Tetragonal Mg2LiAlTe4 from first principles

This crystal was modelled from Mg2AgAlTe4 (I-42m) by replacing Ag by Au, then replacing Au by Li.

How was it computed?
HSE06: hybrid DFT (VASP), gave the structure
G0W0@r2SCAN: many-body GW (VASP), at the HSE06 geometry
r2SCAN: meta-GGA DFT (VASP), relaxed for itself

Computing times, on virtual CPUs of a shared AMD EPYC server
Method | k-points | One run
HSE06 (VASP) | 3×3×3 | 8.8 min on 4 CPUs
r2SCAN (VASP) | 5×5×5 | 3.2 min on 2 CPUs
rSCAN (VASP) | 5×5×5 | 4.3 min on 1 CPU
DD-r2SCANH (VASP) | 3×3×3 | 2.5 min on 4 CPUs
G0W0@r2SCAN (VASP) | 3×3×3 | 23 min on 16 CPUs
evGW0@PBEsol (VASP) | 3×3×3 | 25 min on 16 CPUs
One run is the wall time to compute the 8-atom cell from scratch, at fixed geometry with those k-points, plus any analysis of its bands, orbitals and charges, which differs between methods. One run of DD-r2SCANH (VASP) leaves out the run for its permittivity. Semilocal runs correct the energies, forces and stresses of HSE06 (VASP) for a coarse k-mesh, and a single run's time leaves them out.

The G0W0@r2SCAN gap is rough, as its basis and k-mesh aren't fully converged. Spin-orbit coupling is left out of the properties listed below, though the crystal holds Te. The HSE06 k-mesh is coarse, which can put its gap about 0.05 eV off.

What does the calculation predict?
Property | Method and value
Band gap (eV) | HSE06 gives 3.34, G0W0@r2SCAN gives 3.87, r2SCAN gives 3.00
Formation energy (eV/atom) | HSE06 gives −0.943, r2SCAN gives −0.957
Volume per atom (Å³) | HSE06 gives 31.89, r2SCAN gives 31.99
Harmonic-mean electron mass (m_e) | r2SCAN gives 0.413

In HSE06 the gap is direct; the valence edge is mainly Te p. The self-consistent evGW0@PBEsol in the program VASP gives a band gap of 3.68 eV. PBEsol in the program VASP disagrees on the harmonic-mean electron mass, giving 0.219 m_e.

What is known of its stability?
At 0 K, the machine-learned potential SevenNet-0 finds no imaginary vibration in a supercell of 64 atoms.

Where are the atoms?
The crystal is tetragonal (I-42m). Its primitive cell in POSCAR format:
Mg2LiAlTe4
1.0
-3.212 -6.1822 -3.212
3.212 -6.1822 3.212
-3.212 6.1822 3.212
Mg Al Li Te
2 1 1 4
Direct
0.25 0.75 0.5
0.75 0.25 0.5
0.5 0.5 0
0 0 0
0.1417 0.6203 0
0.3797 0.3797 0.5215
0.6203 0.1417 0
0.8583 0.8583 0.4785